Hf2CrMn (Fm-3m)

This crystal was derived from Nb2CrMn (Fm-3m) by replacing Nb by Hf.

We optimised the atoms and lattice with plane-wave r2SCAN in our DFT code, keeping the symmetry. For comparison we relaxed it with the hybrid HSE06 (our DFT code), PBEsol (our DFT code) and the machine-learned potential SevenNet-l3i5.

Computing times, on virtual CPUs of a shared AMD EPYC server
Method | k-points | One run
r2SCAN (our DFT code) | 11×11×11 | 65 s on 1 CPU
r2SCAN (VASP) | 11×11×11 | not given
PBEsol (our DFT code) | 11×11×11 | 33 s on 1 CPU
r2SCAN+SOC (VASP) | 11×11×11 | not given
SCAN (VASP) | 11×11×11 | not given
HSE06 (our DFT code) | 9×9×9 | 54 s on 12 CPUs
RPA@PBEsol (VASP) | n/a | not given
SevenNet-l3i5 | n/a | under 1 s on 1 CPU
PBEsol+DMFT (w2dynamics) | 16×16×16 | not given
One run is the wall time to compute the 4-atom cell from scratch, at fixed geometry with those k-points, plus any analysis of its bands, orbitals and charges, which differs between methods. The RPA's time for a cell covers about twenty starts of its program, on the primitive cell and several k-meshes, which count as one run. DMFT's k-points and times are for primitive cells, which can have fewer atoms, and one run covers its bands and all the iterations of its loop.

r2SCAN tends to overstate a metal's moments. The formation energy's elemental references include antiferromagnetic fcc Mn. HSE06 tends to make a metal's bands too wide and its moments too large, so a GGA is often nearer to measurement. The density of states is a broadened average over interpolated bands, and can be 20% or more from the value at the Fermi level itself. Bulk Hf2CrMn was computed with parallel spins. At its relaxed geometry under PBEsol, one antiparallel start ends about 25 meV per magnetic atom higher, and no other order was tried. That test may not hold for r2SCAN, which finds much larger moments.

Property | r2SCAN | HSE06 | PBEsol | SevenNet-l3i5
Formation energy (eV/atom) | 0.054 | 0.326 | 0.030 | 0.000
Spin moment per atom (μB) | 0.70 | 0.73 | 0.62 | n/a
Volume per atom (Å³) | 16.69 | 17.17 | 15.81 | 16.61
Bulk modulus (GPa) | 133 | 134 | 153 | 148
Density of states at E_F (states/eV per atom) | 0.57 | 0.20 | 1.14 | n/a
Shear modulus (GPa) | 66 | 82 | 63 | 15
Debye temperature from elasticity (K) | 312 | 345 | 303 | 151
Highest phonon at Γ (cm⁻¹) | n/a | 221 | 194 | 194

It has no band gap in r2SCAN, and the states at the Fermi level are mainly Hf d and Cr d. It has none in HSE06 either. Dynamical mean-field theory (PBEsol+DMFT in w2dynamics; U = 4.5 eV and J = 0.7 eV on Cr d; U = 6 eV and J = 0.76 eV on Mn d) describes the paramagnet at 600 K. Such results depend on U and J. The paramagnet is a metal whose carriers scatter strongly off the large moments of Cr, so no mass enhancement is given. It has unscreened d moments of up to 2.1 μB.

At 0 K, PBEsol finds no imaginary vibration at the zone centre. In r2SCAN it is unstable against its elements. The RPA's numerical error is about 5 meV per atom in a crystal with a clear gap and 15 in one without (40 in a magnetic metal), or at times three times that, so it doesn't resolve smaller differences. Its formation energies count from magnetic elements whose own energies can be 0.1 to 0.2 eV per atom off. In RPA@PBEsol (VASP), at the r2SCAN geometry and so with some strain energy, this crystal's formation energy from the elements is −0.019 eV/atom.

The crystal is cubic (Fm-3m). Its primitive cell in POSCAR format:
Hf2CrMn
1.0
0 3.2199 3.2199
3.2199 0 3.2199
3.2199 3.2199 0
Cr Mn Hf
1 1 2
Direct
0 0 0
0.5 0.5 0.5
0.25 0.25 0.25
0.75 0.75 0.75